Crystal record: BaPdRuSiGe (C222)

This crystal was modelled from CaPdRuGe2 (I-4m2) by replacing Ca by Ba, then making a 1 + 1 superlattice of Ge and Si (110) planes.

Method
We optimised the atoms and lattice with plane-wave r2SCAN in VASP, keeping the symmetry. For comparison we relaxed it with PBEsol (VASP), the machine-learned potential PET-OMAD-S and rMS-RPBEl (VASP).

Computing times, on virtual CPUs of a shared Intel Xeon server
Method | k-points | One run
r2SCAN (VASP) | 6×5×6 | 3.4 min on 6 CPUs
PBEsol (VASP) | 6×5×6 | 4.2 min on 2 CPUs
rSCAN (VASP) | 6×5×6 | 2.7 min on 8 CPUs
rMS-RPBEl (VASP) | 6×5×6 | 2.5 min on 8 CPUs
PET-OMAD-S | n/a | under 1 s on 1 CPU
One run is the wall time to compute the 10-atom cell from scratch, at fixed geometry with those k-points, plus any analysis of its bands, orbitals and charges, which differs between methods.

Optical values are for the mean permittivity over polarisations, from direct transitions, broadened by 0.1 eV or more, and lack excitons, local fields and phonons. They have a k-mesh of their own (8×8×8), which can leave them a few per cent off. Free electrons have Gaussian fillings of 0.2 eV here, and an assumed damping of 0.1 eV. In tests on known metals, the reflectance of orange or red light was typically 5 points off, but up to 30 in coloured ones such as copper and gold. In tests on known crystals, the index and extinction at 193 nm were typically 0.1 off, and at times 0.6. rMS-RPBEl is a regularised meta-GGA “made simple”, meant for molecules on metals. The density of states is a broadened average over interpolated bands, and can be 20% or more from the value at the Fermi level itself. The k-mesh alone can make changes of about 3% in the density of states, so its trend here is hardly resolved.

Properties
Property | r2SCAN | PBEsol | PET-OMAD-S | rMS-RPBEl
Formation energy (eV/atom) | −0.675 | −0.638 | −0.621 | −0.608
Volume per atom (Å³) | 21.36 | 20.36 | 20.37 | 21.27
Reflectance at 589 nm (%) | 44.7 | 47.2 | n/a | 44.9
Refractive index at 589 nm | 2.76 | 2.96 | n/a | 2.91
Extinction coefficient at 193 nm | 1.53 | 1.60 | n/a | 1.60
Bulk modulus (GPa) | n/a | n/a | 67 | n/a
Density of states within 0.4 eV of E_F (states/eV per atom) | 0.34 | 0.40 | n/a | 0.35

It has no band gap in r2SCAN.

Stability
At 0 K, PET-OMAD-S finds no imaginary vibration in a supercell of 80 atoms.

Structure
The crystal is orthorhombic (C222). Its primitive cell in POSCAR format:
BaPdRuSiGe
1.0
-2.6199 5.2695 0
0 0 5.8889
6.8294 0.1095 0
Ba Si Ge Ru Pd
2 2 2 2 2
Direct
0 0 0
0.5 0.5 0
0.3446 0 0.6893
0.6554 0 0.3107
0.8549 0.5 0.7098
0.1451 0.5 0.2902
0.5 0.2471 0.5
0 0.7529 0.5
0 0.2469 0.5
0.5 0.7531 0.5